Relaxed structures: MnRhSb

In MnRhSb, one Sb atom in 8 was replaced by Si or In. All runs used one cell of 24 atoms, in which the atoms and the lattice relaxed.

Si substituting for Sb in MnRhSb (F-43m), 1 in 8, spin-polarized, relaxed in r2SCAN:
{"group": "F-43m", "cell": {"a": 12.118}, "sites": [["Mn", "4a", 0, 0, 0], ["Mn", "4b", 0, 0, 0.5], ["Mn", "24g", 0.0023, 0.25, 0.75], ["Rh", "16e", 0.1252, 0.1252, 0.1252], ["Rh", "16e", 0.1318, 0.1318, 0.6318], ["Sb", "4c", 0.25, 0.25, 0.25], ["Sb", "24f", 0, 0, 0.2514], ["Si", "4d", 0.25, 0.25, 0.75]]}

Si substituting for Sb in MnRhSb (F-43m), 1 in 8, spin-polarized, relaxed in PBEsol:
{"group": "F-43m", "cell": {"a": 11.92}, "sites": [["Mn", "4a", 0, 0, 0], ["Mn", "4b", 0, 0, 0.5], ["Mn", "24g", 0.0035, 0.25, 0.75], ["Rh", "16e", 0.1246, 0.1246, 0.1246], ["Rh", "16e", 0.1316, 0.1316, 0.6316], ["Sb", "4c", 0.25, 0.25, 0.25], ["Sb", "24f", 0, 0, 0.2523], ["Si", "4d", 0.25, 0.25, 0.75]]}

In substituting for Sb in MnRhSb (F-43m), 1 in 8, spin-polarized, relaxed in r2SCAN:
{"group": "F-43m", "cell": {"a": 12.219}, "sites": [["In", "4d", 0.25, 0.25, 0.75], ["Mn", "4a", 0, 0, 0], ["Mn", "4b", 0, 0, 0.5], ["Mn", "24g", 0.0002, 0.25, 0.75], ["Rh", "16e", 0.1231, 0.1231, 0.6231], ["Rh", "16e", 0.1258, 0.1258, 0.1258], ["Sb", "4c", 0.25, 0.25, 0.25], ["Sb", "24f", 0, 0, 0.2483]]}

In substituting for Sb in MnRhSb (F-43m), 1 in 8, spin-polarized, relaxed in PBEsol:
{"group": "F-43m", "cell": {"a": 12.037}, "sites": [["In", "4d", 0.25, 0.25, 0.75], ["Mn", "4a", 0, 0, 0], ["Mn", "4b", 0, 0, 0.5], ["Mn", "24g", 0.0007, 0.25, 0.25], ["Rh", "16e", 0.1233, 0.1233, 0.6233], ["Rh", "16e", 0.1253, 0.1253, 0.1253], ["Sb", "4c", 0.25, 0.25, 0.25], ["Sb", "24f", 0, 0, 0.2486]]}
